Crystal record: MnCdSn2O6 (R3)

MnCdSn2O6 was built from CaSnO3 (R-3) by replacing 50% of the Ca by Cd in an ordered pattern, then replacing Ca by Mn.

How was it computed?
The geometry is from PBE (VASP, 520 eV cutoff) under symmetry constraints. Values from the machine-learned potential MACE-MPA-0 follow a separate relaxation.

Computing times, on virtual CPUs of a shared server
Method | k-points | One run
PBE (VASP) | 7×7×7 | 4.2 min on 4 CPUs
MACE-MPA-0 | n/a | under 1 s on 1 CPU
One run is the wall time to compute the 10-atom cell from scratch, at fixed geometry with those k-points, plus any analysis of its bands, orbitals and charges, which differs between methods.

The density of states is a broadened average over interpolated bands, and can be 20% or more from the value at the Fermi level itself. The orbitals' densities at the program's own Fermi level add up to more than the PBE density of states. Two such values in three are over 10% too low, and some by half. PBE often misses the gap of magnetic compounds like this one. The formation energy's elemental references include antiferromagnetic fcc Mn. The spins were started parallel, and another order may lie lower.

Where are the atoms?
The crystal is trigonal (R3). Its primitive cell in extended XYZ format, in Å:
10
Lattice="2.7486 1.5869 4.9619 -2.7486 1.5869 4.9619 0 -3.1738 4.9619" pbc="T T T"
O 1.152 -1.768 6.252
O -2.107 -0.114 6.252
O 0.955 1.882 6.252
O -1.053 1.618 8.589
O -0.875 -1.721 8.589
O 1.928 0.102 8.589
Cd 0 0 5.492
Mn 0 0 9.494
Sn 0 0 2.289
Sn 0 0 12.632

What does the calculation predict?
Formation energy (eV/atom): PBE gives −1.472
Spin moment per atom (μB): PBE gives 0.50
Volume per atom (Å³): PBE gives 12.99, MACE-MPA-0 gives 12.99
Bulk modulus (GPa): MACE-MPA-0 gives 139
Density of states at E_F (states/eV per atom): PBE gives 0.06

It has no band gap in PBE, and the states at the Fermi level are mainly Mn d and O p.

What is known of its stability?
At 0 K, MACE-MPA-0 finds no imaginary vibration in a supercell of 80 atoms.